Relaxed structures: WCo2Ni

In WCo2Ni, every W atom was replaced by Mn, Fe or Mo. Each began in the structure of WCo2Ni, and the atoms and the lattice relaxed within its symmetry.

WCo2Ni (P4/mmm), relaxed in PBEsol (VASP):
{"group": "P4/mmm", "cell": {"a": 3.612, "c": 3.461}, "sites": [["Co", "2e", 0, 0.5, 0.5], ["Ni", "1c", 0.5, 0.5, 0], ["W", "1a", 0, 0, 0]]}

WCo2Ni (P4/mmm), relaxed in LDA (GPAW):
{"group": "P4/mmm", "cell": {"a": 3.58, "c": 3.439}, "sites": [["Co", "2e", 0, 0.5, 0.5], ["Ni", "1c", 0.5, 0.5, 0], ["W", "1a", 0, 0, 0]]}

WCo2Ni (P4/mmm), relaxed in MS1 (VASP):
{"group": "P4/mmm", "cell": {"a": 3.605, "c": 3.474}, "sites": [["Co", "2e", 0, 0.5, 0.5], ["Ni", "1c", 0.5, 0.5, 0], ["W", "1a", 0, 0, 0]]}

WCo2Ni (P4/mmm), relaxed in vdW-DF-C09 (SIESTA):
{"group": "P4/mmm", "cell": {"a": 3.616, "c": 3.473}, "sites": [["Co", "2e", 0, 0.5, 0.5], ["Ni", "1c", 0.5, 0.5, 0], ["W", "1a", 0, 0, 0]]}

MnCo2Ni (P4/mmm), spin-polarized, relaxed in r2SCAN (VASP) (doubtful):
{"group": "P4/mmm", "cell": {"a": 3.459, "c": 3.846}, "sites": [["Co", "2e", 0, 0.5, 0.5], ["Mn", "1a", 0, 0, 0], ["Ni", "1c", 0.5, 0.5, 0]]}

MnCo2Ni (P4/mmm), spin-polarized, relaxed in MS1 (VASP) (doubtful):
{"group": "P4/mmm", "cell": {"a": 3.577, "c": 3.633}, "sites": [["Co", "2e", 0, 0.5, 0.5], ["Mn", "1a", 0, 0, 0], ["Ni", "1c", 0.5, 0.5, 0]]}

FeCo2Ni (P4/mmm), spin-polarized, relaxed in PBEsol (VASP):
{"group": "P4/mmm", "cell": {"a": 3.478, "c": 3.501}, "sites": [["Co", "2e", 0, 0.5, 0.5], ["Fe", "1a", 0, 0, 0], ["Ni", "1c", 0.5, 0.5, 0]]}

FeCo2Ni (P4/mmm), spin-polarized, relaxed in r2SCAN (VASP):
{"group": "P4/mmm", "cell": {"a": 3.488, "c": 3.602}, "sites": [["Co", "2e", 0, 0.5, 0.5], ["Fe", "1a", 0, 0, 0], ["Ni", "1c", 0.5, 0.5, 0]]}

MoCo2Ni (P4/mmm), relaxed in LDA (GPAW):
{"group": "P4/mmm", "cell": {"a": 3.57, "c": 3.437}, "sites": [["Co", "2e", 0, 0.5, 0.5], ["Mo", "1a", 0, 0, 0], ["Ni", "1c", 0.5, 0.5, 0]]}

MoCo2Ni (P4/mmm), relaxed in r2SCAN (VASP):
{"group": "P4/mmm", "cell": {"a": 3.617, "c": 3.473}, "sites": [["Co", "2e", 0, 0.5, 0.5], ["Mo", "1a", 0, 0, 0], ["Ni", "1c", 0.5, 0.5, 0]]}

MoCo2Ni (P4/mmm), relaxed in MS1 (VASP):
{"group": "P4/mmm", "cell": {"a": 3.599, "c": 3.48}, "sites": [["Co", "2e", 0, 0.5, 0.5], ["Mo", "1a", 0, 0, 0], ["Ni", "1c", 0.5, 0.5, 0]]}

MoCo2Ni (P4/mmm), relaxed in vdW-DF-C09 (SIESTA):
{"group": "P4/mmm", "cell": {"a": 3.6, "c": 3.47}, "sites": [["Co", "2e", 0, 0.5, 0.5], ["Mo", "1a", 0, 0, 0], ["Ni", "1c", 0.5, 0.5, 0]]}

FeCo2Ni (P4/mmm), held on the lattice of WCo2Ni, spin-polarized, relaxed in PBEsol (VASP):
{"group": "P4/mmm", "cell": {"a": 3.612, "c": 3.461}, "sites": [["Co", "2e", 0, 0.5, 0.5], ["Fe", "1a", 0, 0, 0], ["Ni", "1c", 0.5, 0.5, 0]]}

FeCo2Ni (P4/mmm), held on the lattice of WCo2Ni, spin-polarized, relaxed in r2SCAN (VASP):
{"group": "P4/mmm", "cell": {"a": 3.626, "c": 3.47}, "sites": [["Co", "2e", 0, 0.5, 0.5], ["Fe", "1a", 0, 0, 0], ["Ni", "1c", 0.5, 0.5, 0]]}

FeCo2Ni (P4/mmm), held on the lattice of WCo2Ni, spin-polarized, relaxed in MS1 (VASP):
{"group": "P4/mmm", "cell": {"a": 3.605, "c": 3.474}, "sites": [["Co", "2e", 0, 0.5, 0.5], ["Fe", "1a", 0, 0, 0], ["Ni", "1c", 0.5, 0.5, 0]]}
